Relaxed structures: Ta3Au

In Ta3Au, one Au atom in 8 was replaced by Cu, Ag or Pt. All runs used one cell of 32 atoms, in which the atoms and the lattice relaxed.

Cu substituting for Au in Ta3Au (Pm-3n), 1 in 8, relaxed in r2SCAN:
{"group": "Im-3", "cell": {"a": 10.395}, "sites": [["Au", "6b", 0, 0, 0.5], ["Au", "8c", 0.25, 0.25, 0.25], ["Cu", "2a", 0, 0, 0], ["Ta", "24g", 0, 0.1257, 0.2415], ["Ta", "24g", 0, 0.3757, 0.2538]]}

Cu substituting for Au in Ta3Au (Pm-3n), 1 in 8, relaxed in PBEsol:
{"group": "Im-3", "cell": {"a": 10.331}, "sites": [["Au", "6b", 0, 0, 0.5], ["Au", "8c", 0.25, 0.25, 0.25], ["Cu", "2a", 0, 0, 0], ["Ta", "24g", 0, 0.1252, 0.2425], ["Ta", "24g", 0, 0.3753, 0.2534]]}

Cu substituting for Au in Ta3Au (Pm-3n), 1 in 8, relaxed in HSE06:
{"group": "Im-3", "cell": {"a": 10.404}, "sites": [["Au", "6b", 0, 0, 0.5], ["Au", "8c", 0.25, 0.25, 0.25], ["Cu", "2a", 0, 0, 0], ["Ta", "24g", 0, 0.1266, 0.2399], ["Ta", "24g", 0, 0.3765, 0.2549]]}

Ag substituting for Au in Ta3Au (Pm-3n), 1 in 8, relaxed in r2SCAN:
{"group": "Im-3", "cell": {"a": 10.421}, "sites": [["Ag", "2a", 0, 0, 0], ["Au", "6b", 0, 0, 0.5], ["Au", "8c", 0.25, 0.25, 0.25], ["Ta", "24g", 0, 0.1257, 0.249], ["Ta", "24g", 0, 0.3753, 0.2511]]}

Ag substituting for Au in Ta3Au (Pm-3n), 1 in 8, relaxed in PBEsol:
{"group": "Im-3", "cell": {"a": 10.356}, "sites": [["Ag", "2a", 0, 0, 0], ["Au", "6b", 0, 0, 0.5], ["Au", "8c", 0.25, 0.25, 0.25], ["Ta", "24g", 0, 0.1254, 0.2494], ["Ta", "24g", 0, 0.3751, 0.2509]]}

Ag substituting for Au in Ta3Au (Pm-3n), 1 in 8, relaxed in HSE06:
{"group": "Im-3", "cell": {"a": 10.434}, "sites": [["Ag", "2a", 0, 0, 0], ["Au", "6b", 0, 0, 0.5], ["Au", "8c", 0.25, 0.25, 0.25], ["Ta", "24g", 0, 0.1267, 0.2482], ["Ta", "24g", 0, 0.3764, 0.2518]]}

Pt substituting for Au in Ta3Au (Pm-3n), 1 in 8, relaxed in r2SCAN:
{"group": "Im-3", "cell": {"a": 10.409}, "sites": [["Au", "6b", 0, 0, 0.5], ["Au", "8c", 0.25, 0.25, 0.25], ["Pt", "2a", 0, 0, 0], ["Ta", "24g", 0, 0.1239, 0.2485], ["Ta", "24g", 0, 0.3745, 0.2492]]}

Pt substituting for Au in Ta3Au (Pm-3n), 1 in 8, relaxed in PBEsol:
{"group": "Im-3", "cell": {"a": 10.345}, "sites": [["Au", "6b", 0, 0, 0.5], ["Au", "8c", 0.25, 0.25, 0.25], ["Pt", "2a", 0, 0, 0], ["Ta", "24g", 0, 0.124, 0.2484], ["Ta", "24g", 0, 0.3747, 0.2492]]}

Pt substituting for Au in Ta3Au (Pm-3n), 1 in 8, relaxed in HSE06:
{"group": "Im-3", "cell": {"a": 10.418}, "sites": [["Au", "6b", 0, 0, 0.5], ["Au", "8c", 0.25, 0.25, 0.25], ["Pt", "2a", 0, 0, 0], ["Ta", "24g", 0, 0.1228, 0.249], ["Ta", "24g", 0, 0.3732, 0.2487]]}
